Crystal record: SrPbZr2S6 (Pmm2)

This crystal was derived from CaPbZr2S6 (Pmm2; itself made from PbTiO3 by substitution) by replacing Ca by Sr.

How was it computed?
Structure relaxed by PBEsol in the program VASP. Also run on that structure: the hybrid HSE06@PBE (GPAW).

Computing times, on virtual CPUs of a shared Intel Xeon (Granite Rapids) server
Method | k-points | One run
PBEsol (VASP) | 5×3×5 | not given
r2SCAN (our DFT code) | 5×3×5 | 49 s on 1 CPU
HSE06@PBE (GPAW) | 3×2×3 | not given
One run is the wall time to compute the 10-atom cell from scratch, at fixed geometry with those k-points, plus any analysis of its bands, orbitals and charges, which differs between methods.

A machine-learned potential finds that this structure, once disturbed, distorts and gains at least 86 meV per atom. The HSE06@PBE k-mesh misses a band edge, which was reached by a step of 0.32 eV along the PBEsol bands. Spin-orbit coupling is left out of the properties listed below, though the crystal holds Pb. The formation energy's elemental references include the S8 molecule.

Where are the atoms?
The crystal is orthorhombic (Pmm2). Its primitive cell in JSON:
{"lattice_angstrom": [[4.9201, 0.0, 0.0], [0.0, 9.8815, 0.0], [0.0, 0.0, 5.1292]], "species": ["S", "S", "S", "S", "S", "S", "Sr", "Zr", "Zr", "Pb"], "fractional": [[0.5, 0.0, 0.5064], [0.0, 0.2584, 0.5248], [0.5, 0.2314, 0.9767], [0.5, 0.5, 0.5394], [0.0, 0.7416, 0.5248], [0.5, 0.7686, 0.9767], [0.0, 0.0, 0.8736], [0.5, 0.2473, 0.4353], [0.5, 0.7527, 0.4353], [0.0, 0.5, 0.8264]]}

What does the calculation predict?
Band gap (eV): PBEsol gives 0.59, HSE06@PBE gives 1.76
Formation energy (eV/atom): PBEsol gives −1.380
Volume per atom (Å³): PBEsol gives 24.94

In PBEsol the gap is indirect; the valence edge is mainly S p; the conduction edge is mainly Zr d.

What is known of its stability?
At 0 K, the machine-learned potential PET-MAD-S 1.6 finds it unstable, with imaginary vibration in a supercell of 40 atoms (down to 73i cm⁻¹).